Tetragonal MnMo3Co4 from first principles

MnMo3Co4 was derived from CrCo (P4/mmm) by replacing Cr by Mo, then replacing 25% of the Mo by Mn in an ordered pattern.

Structure relaxed by PBEsol in a DFT program. Relaxed separately: the machine-learned potential MACE-MPA-0 and r2SCAN.

Computing times, on virtual CPUs of a shared Intel Xeon server
Method | k-points | One run
PBEsol | 9×9×9 | 2 min on 1 CPU
r2SCAN | 9×9×9 | 2.5 min on 1 CPU
MACE-MPA-0 | n/a | under 1 s on 1 CPU
PBEsol+DMFT (w2dynamics) | 10×10×10 | not given
One run is the wall time to compute the 8-atom cell from scratch, at fixed geometry with those k-points, plus any analysis of its bands, orbitals and charges, which differs between methods. DMFT's k-points and times are for primitive cells, which can have fewer atoms, and one run covers its bands and all the iterations of its loop.

The formation energy's elemental references include antiferromagnetic fcc Mn. The density of states is a broadened average over interpolated bands, and can be 20% or more from the value at the Fermi level itself. The spins were started parallel, and another order may lie lower.

Property | Method and value
Formation energy (eV/atom) | PBEsol gives 0.013, MACE-MPA-0 gives 0.047, r2SCAN gives 0.186
Spin moment per atom (μB) | PBEsol gives 0.13, r2SCAN gives 0.14
Volume per atom (Å³) | PBEsol gives 11.98, MACE-MPA-0 gives 12.39, r2SCAN gives 12.32
Bulk modulus (GPa) | PBEsol gives 268, MACE-MPA-0 gives 184
Density of states within 0.4 eV of E_F (states/eV per atom) | PBEsol gives 0.90, r2SCAN gives 0.84

It has no band gap in PBEsol, and the states at the Fermi level are mainly Co d and Mo d. With 12×12×12 k-points in place of 9×9×9, PBEsol gives a spin moment per atom of 0.10 μB. Dynamical mean-field theory (PBEsol+DMFT in w2dynamics; U = 7.3 eV and J = 0.88 eV on Co d; U = 6 eV and J = 0.76 eV on Mn d; U = 3.2 eV and J = 0.53 eV on Mo d) describes the paramagnet at 600 K. Such results depend on U and J. The paramagnet is a metal whose quasiparticles are damped, so its mass enhancement is rough. It has a mass enhancement of 1.7 and unscreened d moments of up to 1.0 μB.

At 0 K, PBEsol finds no imaginary vibration at the zone centre. Its PBEsol energy of mixing from MoCo and MnCo in the P4/mmm structure is +18 meV/atom.

data_MnMo3Co4
_symmetry_space_group_name_H-M 'I4/mmm'
_symmetry_Int_Tables_number 139
_cell_length_a 5.142
_cell_length_b 5.142
_cell_length_c 7.246
_cell_angle_alpha 90
_cell_angle_beta 90
_cell_angle_gamma 90
loop_
_atom_site_label
_atom_site_fract_x
_atom_site_fract_y
_atom_site_fract_z
Mn1 0 0 0
Mo1 0 0 0.5
Mo2 0 0.5 0
Co1 0.25 0.25 0.25